Relaxed structures: Fe3Co2

Films of Fe3Co2 with (010) faces were cut to different thicknesses. Each has the bulk's composition, and bare surfaces. Indices refer to the conventional cell of the ordered crystal (Fmmm). On the cubic axes of the simpler crystal in which Fe and Co aren't told apart, (010) is of the type {110}. The in-plane lattice was held at the bulk's, and all atoms relaxed.

The (010) surface of Fe3Co2 (Fmmm), 3.9 Å film, spin-polarized, relaxed in PBEsol (VASP):
10
Lattice="9.9838 0 0 -0.3882 2.7568 0 0 0 14.9736" pbc="T T F"
Fe 1.994 0.281 6.505
Fe -0.194 1.378 6.542
Fe 7.601 2.476 6.505
Co 5.87 0.827 6.565
Co 3.725 1.93 6.565
Fe 0 0 8.432
Co 3.92 0.552 8.409
Co 5.676 2.205 8.409
Fe 7.795 1.098 8.469
Fe 1.8 1.659 8.469

The (010) surface of Fe3Co2 (Fmmm), 5.9 Å film, spin-polarized, relaxed in PBEsol (VASP):
15
Lattice="9.9838 0 0 -0.3882 2.7568 0 0 0 16.9472" pbc="T T F"
Fe 1.996 0.281 6.473
Fe -0.194 1.378 6.499
Fe 7.6 2.476 6.473
Co 5.858 0.825 6.576
Co 3.738 1.932 6.576
Fe 0 0 8.474
Co 3.893 0.548 8.474
Fe 7.824 1.102 8.474
Fe 1.771 1.655 8.474
Co 5.702 2.209 8.474
Co 5.858 0.825 10.371
Fe -0.194 1.378 10.448
Co 3.738 1.932 10.371
Fe 1.996 0.281 10.474
Fe 7.6 2.476 10.474

The (010) surface of Fe3Co2 (Fmmm), 7.9 Å film, spin-polarized, relaxed in PBEsol (VASP):
20
Lattice="9.9838 0 0 -0.3882 2.7568 0 0 0 18.9207" pbc="T T F"
Fe 1.995 0.281 6.469
Fe -0.194 1.378 6.519
Fe 7.6 2.476 6.469
Co 5.856 0.825 6.58
Co 3.74 1.932 6.58
Fe 0 0 8.458
Co 3.905 0.55 8.467
Fe 7.816 1.101 8.458
Fe 1.779 1.656 8.458
Co 5.691 2.207 8.467
Fe 1.974 0.278 10.463
Co 5.885 0.829 10.453
Fe -0.194 1.378 10.463
Co 3.711 1.928 10.453
Fe 7.622 2.479 10.463
Co 3.934 0.554 12.341
Co 5.662 2.203 12.341
Fe 0 0 12.402
Fe 7.794 1.097 12.452
Fe 1.801 1.659 12.452
